Relaxed structures: Ag3Cu3Sn2

The amount of In in Ag3Cu3Sn2 was varied, by putting it in place of one Sn atom (site 1 of 2) in cells of 32 and 16 atoms. In each cell the atoms and the lattice relaxed.

In substituting for Sn (site 1 of 2) in Ag3Cu3Sn2 (Pmm2), 12.5% In, relaxed in PBEsol (VASP):
{"group": "Imm2", "cell": {"a": 8.953, "b": 11.571, "c": 9.95}, "sites": [["Ag", "4c", 0.2427, 0, 0.1568], ["Ag", "4c", 0.2434, 0, 0.6577], ["Ag", "8e", 0.2483, 0.3715, 0.9201], ["Ag", "8e", 0.2498, 0.128, 0.9198], ["Cu", "4d", 0, 0.1392, 0.5806], ["Cu", "4d", 0, 0.142, 0.08], ["Cu", "4d", 0, 0.2493, 0.8345], ["Cu", "4d", 0, 0.2505, 0.3372], ["Cu", "4d", 0, 0.3707, 0.5813], ["Cu", "4d", 0, 0.3719, 0.082], ["In", "2a", 0, 0, 0.8393], ["Sn", "2a", 0, 0, 0.3409], ["Sn", "2b", 0, 0.5, 0.332], ["Sn", "2b", 0, 0.5, 0.8294], ["Sn", "8e", 0.2498, 0.2496, 0.6697]]}

In substituting for Sn (site 1 of 2) in Ag3Cu3Sn2 (Pmm2), 25% In, relaxed in PBEsol (VASP):
{"group": "Fmm2", "cell": {"a": 8.95, "b": 11.578, "c": 9.916}, "sites": [["Ag", "8d", 0.2489, 0, 0.6575], ["Ag", "16e", 0.2487, 0.128, 0.9196], ["Cu", "8c", 0, 0.134, 0.0811], ["Cu", "8c", 0, 0.135, 0.5815], ["Cu", "8c", 0, 0.2498, 0.8357], ["In", "4a", 0, 0, 0.8353], ["Sn", "4a", 0, 0, 0.3364], ["Sn", "8b", 0.25, 0.25, 0.1693]]}
